Relaxed structures: BaVAs2O8

Biaxial strain was applied to BaVAs2O8 in the (001) plane. Positive strain is tensile. Indices refer to the conventional cell of the ordered crystal (C2/m). The atoms and the rest of the lattice relaxed, so that the only stress is the imposed one.

BaVAs2O8 (C2/m), spin-polarized, relaxed in PBEsol (Quantum ESPRESSO):
{"group": "C2/m", "cell": {"a": 8.226, "b": 5.448, "c": 7.732, "beta": 94.69}, "sites": [["As", "4i", 0.1278, 0.5, 0.3007], ["Ba", "2a", 0, 0, 0], ["O", "4i", 0.1881, 0.5, 0.0969], ["O", "4i", 0.2276, 0, 0.5246], ["O", "8j", 0.0049, 0.2426, 0.318], ["V", "2c", 0, 0, 0.5]]}

BaVAs2O8 (C2/m), -0.5% biaxial strain in the (001) plane, spin-polarized, relaxed in r2SCAN (VASP):
{"group": "C2/m", "cell": {"a": 8.168, "b": 5.417, "c": 7.802, "beta": 95.25}, "sites": [["As", "4i", 0.1261, 0.5, 0.3005], ["Ba", "2a", 0, 0, 0], ["O", "4i", 0.187, 0.5, 0.102], ["O", "4i", 0.2291, 0, 0.5282], ["O", "8j", 0.0058, 0.2444, 0.3177], ["V", "2c", 0, 0, 0.5]]}

BaVAs2O8 (C2/m), -0.5% biaxial strain in the (001) plane, spin-polarized, relaxed in PBEsol (Quantum ESPRESSO):
{"group": "C2/m", "cell": {"a": 8.185, "b": 5.421, "c": 7.756, "beta": 94.84}, "sites": [["As", "4i", 0.1272, 0.5, 0.3007], ["Ba", "2a", 0, 0, 0], ["O", "4i", 0.1876, 0.5, 0.0976], ["O", "4i", 0.2286, 0, 0.5237], ["O", "8j", 0.0033, 0.2422, 0.3177], ["V", "2c", 0, 0, 0.5]]}

BaVAs2O8 (C2/m), +0.5% biaxial strain in the (001) plane, spin-polarized, relaxed in r2SCAN (VASP):
{"group": "C2/m", "cell": {"a": 8.25, "b": 5.472, "c": 7.754, "beta": 94.97}, "sites": [["As", "4i", 0.1273, 0.5, 0.3003], ["Ba", "2a", 0, 0, 0], ["O", "4i", 0.1879, 0.5, 0.1004], ["O", "4i", 0.227, 0, 0.5302], ["O", "8j", 0.0089, 0.2455, 0.3183], ["V", "2c", 0, 0, 0.5]]}

BaVAs2O8 (C2/m), +0.5% biaxial strain in the (001) plane, spin-polarized, relaxed in PBEsol (Quantum ESPRESSO):
{"group": "C2/m", "cell": {"a": 8.268, "b": 5.476, "c": 7.709, "beta": 94.52}, "sites": [["As", "4i", 0.1284, 0.5, 0.3006], ["Ba", "2a", 0, 0, 0], ["O", "4i", 0.1886, 0.5, 0.0962], ["O", "4i", 0.2265, 0, 0.5255], ["O", "8j", 0.0064, 0.2431, 0.3183], ["V", "2c", 0, 0, 0.5]]}

BaVAs2O8 (C2/m), +1% biaxial strain in the (001) plane, spin-polarized, relaxed in r2SCAN (VASP):
{"group": "C2/m", "cell": {"a": 8.291, "b": 5.499, "c": 7.732, "beta": 94.82}, "sites": [["As", "4i", 0.1279, 0.5, 0.3002], ["Ba", "2a", 0, 0, 0], ["O", "4i", 0.1883, 0.5, 0.0996], ["O", "4i", 0.2258, 0, 0.5314], ["O", "8j", 0.0105, 0.246, 0.3186], ["V", "2c", 0, 0, 0.5]]}

BaVAs2O8 (C2/m), +1% biaxial strain in the (001) plane, spin-polarized, relaxed in PBEsol (Quantum ESPRESSO):
{"group": "C2/m", "cell": {"a": 8.309, "b": 5.503, "c": 7.686, "beta": 94.36}, "sites": [["As", "4i", 0.129, 0.5, 0.3005], ["Ba", "2a", 0, 0, 0], ["O", "4i", 0.1892, 0.5, 0.0955], ["O", "4i", 0.2255, 0, 0.5265], ["O", "8j", 0.0081, 0.2435, 0.3186], ["V", "2c", 0, 0, 0.5]]}

BaVAs2O8 (C2/m), +1% biaxial strain in the (001) plane, other dimensions held, spin-polarized, relaxed in r2SCAN (VASP):
{"group": "C2/m", "cell": {"a": 8.291, "b": 5.499, "c": 7.778, "beta": 95.15}, "sites": [["As", "4i", 0.1273, 0.5, 0.3001], ["Ba", "2a", 0, 0, 0], ["O", "4i", 0.1875, 0.5, 0.101], ["O", "4i", 0.2254, 0, 0.5323], ["O", "8j", 0.0104, 0.2456, 0.3186], ["V", "2c", 0, 0, 0.5]]}

BaVAs2O8 (C2/m), +1% biaxial strain in the (001) plane, other dimensions held, spin-polarized, relaxed in PBEsol (Quantum ESPRESSO):
{"group": "C2/m", "cell": {"a": 8.309, "b": 5.503, "c": 7.733, "beta": 94.73}, "sites": [["As", "4i", 0.1283, 0.5, 0.3007], ["Ba", "2a", 0, 0, 0], ["O", "4i", 0.1883, 0.5, 0.0971], ["O", "4i", 0.2253, 0, 0.5271], ["O", "8j", 0.0078, 0.2431, 0.3187], ["V", "2c", 0, 0, 0.5]]}
